Relaxed structures: YTh3

One point defect at a time was put into YTh3: Y vacancy; Th-on-Y antisite; Th vacancy. The perfect cell has 32 atoms. Its lattice was held, and the atoms relaxed.

A neutral Y vacancy in YTh3 (Pm-3m), 32-atom cell, relaxed in r2SCAN:
{"group": "Pm-3m", "cell": {"a": 10.116}, "sites": [["Th", "12i", 0, 0.2448, 0.2448], ["Th", "12j", 0.2507, 0.2507, 0.5], ["Y", "1b", 0.5, 0.5, 0.5], ["Y", "3c", 0, 0.5, 0.5], ["Y", "3d", 0, 0, 0.5]]}

A neutral Y vacancy in YTh3 (Pm-3m), 32-atom cell, relaxed in PBEsol:
{"group": "Pm-3m", "cell": {"a": 9.926}, "sites": [["Th", "12i", 0, 0.2447, 0.2447], ["Th", "12j", 0.25, 0.25, 0.5], ["Y", "1b", 0.5, 0.5, 0.5], ["Y", "3c", 0, 0.5, 0.5], ["Y", "3d", 0, 0, 0.5]]}

A neutral Th-on-Y antisite in YTh3 (Pm-3m), 32-atom cell, relaxed in r2SCAN:
{"group": "Pm-3m", "cell": {"a": 10.116}, "sites": [["Th", "1a", 0, 0, 0], ["Th", "12i", 0, 0.2493, 0.2493], ["Th", "12j", 0.2497, 0.2497, 0.5], ["Y", "1b", 0.5, 0.5, 0.5], ["Y", "3c", 0, 0.5, 0.5], ["Y", "3d", 0, 0, 0.5]]}

A neutral Th-on-Y antisite in YTh3 (Pm-3m), 32-atom cell, relaxed in PBEsol:
{"group": "Pm-3m", "cell": {"a": 9.926}, "sites": [["Th", "1a", 0, 0, 0], ["Th", "12i", 0, 0.2491, 0.2491], ["Th", "12j", 0.2498, 0.2498, 0.5], ["Y", "1b", 0.5, 0.5, 0.5], ["Y", "3c", 0, 0.5, 0.5], ["Y", "3d", 0, 0, 0.5]]}

A neutral Th vacancy in YTh3 (Pm-3m), 32-atom cell, relaxed in r2SCAN:
{"group": "P4/mmm", "cell": {"a": 10.116, "c": 10.116}, "sites": [["Th", "1b", 0, 0, 0.5], ["Th", "1c", 0.5, 0.5, 0], ["Th", "1d", 0.5, 0.5, 0.5], ["Th", "2e", 0, 0.5, 0.5], ["Th", "2f", 0, 0.5, 0], ["Th", "8s", 0, 0.2474, 0.2513], ["Th", "8t", 0.2501, 0.5, 0.2493], ["Y", "4j", 0.2523, 0.2523, 0], ["Y", "4k", 0.2517, 0.2517, 0.5]]}

A neutral Th vacancy in YTh3 (Pm-3m), 32-atom cell, relaxed in PBEsol:
{"group": "P4/mmm", "cell": {"a": 9.926, "c": 9.926}, "sites": [["Th", "1b", 0, 0, 0.5], ["Th", "1c", 0.5, 0.5, 0], ["Th", "1d", 0.5, 0.5, 0.5], ["Th", "2e", 0, 0.5, 0.5], ["Th", "2f", 0, 0.5, 0], ["Th", "8s", 0, 0.246, 0.2494], ["Th", "8t", 0.2495, 0.5, 0.2498], ["Y", "4j", 0.2517, 0.2517, 0], ["Y", "4k", 0.2507, 0.2507, 0.5]]}
